Relaxed structures: YSn3

A uniaxial stress strained YSn3 along [111]. Positive strain is tensile. The atoms and the rest of the lattice relaxed, so that the only stress is the imposed one.

YSn3 (Pm-3m), relaxed in optB88-vdW (CP2K):
{"group": "Pm-3m", "cell": {"a": 4.786}, "sites": [["Sn", "3c", 0, 0.5, 0.5], ["Y", "1a", 0, 0, 0]]}

YSn3 (Pm-3m), -1.2% uniaxial strain along [111], relaxed in PBEsol (our DFT code):
{"group": "R-3m", "cell": {"a": 6.594, "c": 7.949}, "sites": [["Sn", "9e", 0, 0.5, 0], ["Y", "3a", 0, 0, 0]]}

YSn3 (Pm-3m), -1.2% uniaxial strain along [111], relaxed in r2SCAN (our DFT code):
{"group": "R-3m", "cell": {"a": 6.668, "c": 8.036}, "sites": [["Sn", "9e", 0, 0.5, 0], ["Y", "3a", 0, 0, 0]]}

YSn3 (Pm-3m), -1.2% uniaxial strain along [111], relaxed in optB88-vdW (CP2K):
{"group": "R-3m", "cell": {"a": 6.797, "c": 8.189}, "sites": [["Sn", "9e", 0, 0.5, 0], ["Y", "3a", 0, 0, 0]]}

YSn3 (Pm-3m), -2.4% uniaxial strain along [111], relaxed in PBEsol (our DFT code):
{"group": "R-3m", "cell": {"a": 6.622, "c": 7.853}, "sites": [["Sn", "9e", 0, 0.5, 0], ["Y", "3a", 0, 0, 0]]}

YSn3 (Pm-3m), -2.4% uniaxial strain along [111], relaxed in r2SCAN (our DFT code):
{"group": "R-3m", "cell": {"a": 6.699, "c": 7.938}, "sites": [["Sn", "9e", 0, 0.5, 0], ["Y", "3a", 0, 0, 0]]}

YSn3 (Pm-3m), -2.4% uniaxial strain along [111], relaxed in optB88-vdW (CP2K):
{"group": "R-3m", "cell": {"a": 6.829, "c": 8.09}, "sites": [["Sn", "9e", 0, 0.5, 0], ["Y", "3a", 0, 0, 0]]}

YSn3 (Pm-3m), -3.6% uniaxial strain along [111], relaxed in PBEsol (our DFT code):
{"group": "R-3m", "cell": {"a": 6.651, "c": 7.756}, "sites": [["Sn", "9e", 0, 0.5, 0], ["Y", "3a", 0, 0, 0]]}

YSn3 (Pm-3m), -3.6% uniaxial strain along [111], relaxed in PBE (VASP):
{"group": "R-3m", "cell": {"a": 6.768, "c": 7.888}, "sites": [["Sn", "9e", 0, 0.5, 0], ["Y", "3a", 0, 0, 0]]}

YSn3 (Pm-3m), -3.6% uniaxial strain along [111], relaxed in r2SCAN (our DFT code):
{"group": "R-3m", "cell": {"a": 6.731, "c": 7.841}, "sites": [["Sn", "9e", 0, 0.5, 0], ["Y", "3a", 0, 0, 0]]}

YSn3 (Pm-3m), -3.6% uniaxial strain along [111], relaxed in optB88-vdW (CP2K):
{"group": "R-3m", "cell": {"a": 6.863, "c": 7.99}, "sites": [["Sn", "9e", 0, 0.5, 0], ["Y", "3a", 0, 0, 0]]}

YSn3 (Pm-3m), -3.6% uniaxial strain along [111], other dimensions held, relaxed in PBEsol (our DFT code):
{"group": "R-3m", "cell": {"a": 6.569, "c": 7.756}, "sites": [["Sn", "9e", 0, 0.5, 0], ["Y", "3a", 0, 0, 0]]}

YSn3 (Pm-3m), -3.6% uniaxial strain along [111], other dimensions held, relaxed in r2SCAN (our DFT code):
{"group": "R-3m", "cell": {"a": 6.641, "c": 7.841}, "sites": [["Sn", "9e", 0, 0.5, 0], ["Y", "3a", 0, 0, 0]]}

YSn3 (Pm-3m), -3.6% uniaxial strain along [111], other dimensions held, relaxed in optB88-vdW (CP2K):
{"group": "R-3m", "cell": {"a": 6.767, "c": 7.99}, "sites": [["Sn", "9e", 0, 0.5, 0], ["Y", "3a", 0, 0, 0]]}
